Relaxed structures: LaRuSi

In LaRuSi, one Si atom in 8 was replaced by As or Sb. All runs used one cell of 24 atoms, in which the atoms and the lattice relaxed.

As substituting for Si in LaRuSi (P4/nmm), 1 in 8, relaxed in r2SCAN (VASP):
{"group": "I4mm", "cell": {"a": 8.487, "c": 14.389}, "sites": [["As", "2a", 0, 0, 0.6561], ["La", "2a", 0, 0, 0.4074], ["La", "2a", 0, 0, 0.9067], ["La", "4b", 0, 0.5, 0.4068], ["La", "8c", 0.2469, 0.2469, 0.0936], ["Ru", "8d", 0, 0.2493, 0.7498], ["Ru", "8d", 0, 0.2504, 0.2509], ["Si", "2a", 0, 0, 0.1705], ["Si", "4b", 0, 0.5, 0.169], ["Si", "8c", 0.2492, 0.2492, 0.8326]]}

Sb substituting for Si in LaRuSi (P4/nmm), 1 in 8, relaxed in r2SCAN (VASP):
{"group": "I4mm", "cell": {"a": 8.552, "c": 14.45}, "sites": [["La", "2a", 0, 0, 0.4053], ["La", "2a", 0, 0, 0.9024], ["La", "4b", 0, 0.5, 0.4061], ["La", "8c", 0.2393, 0.2393, 0.0937], ["Ru", "8d", 0, 0.2506, 0.2519], ["Ru", "8d", 0, 0.2534, 0.7521], ["Sb", "2a", 0, 0, 0.6446], ["Si", "2a", 0, 0, 0.1752], ["Si", "4b", 0, 0.5, 0.17], ["Si", "8c", 0.2489, 0.2489, 0.8323]]}

Sb substituting for Si in LaRuSi (P4/nmm), 1 in 8, relaxed in PBE (VASP):
{"group": "I4mm", "cell": {"a": 8.561, "c": 14.44}, "sites": [["La", "2a", 0, 0, 0.4057], ["La", "2a", 0, 0, 0.9037], ["La", "4b", 0, 0.5, 0.4077], ["La", "8c", 0.2393, 0.2393, 0.0924], ["Ru", "8d", 0, 0.2509, 0.2519], ["Ru", "8d", 0, 0.2535, 0.7522], ["Sb", "2a", 0, 0, 0.644], ["Si", "2a", 0, 0, 0.1738], ["Si", "4b", 0, 0.5, 0.1684], ["Si", "8c", 0.249, 0.249, 0.8337]]}
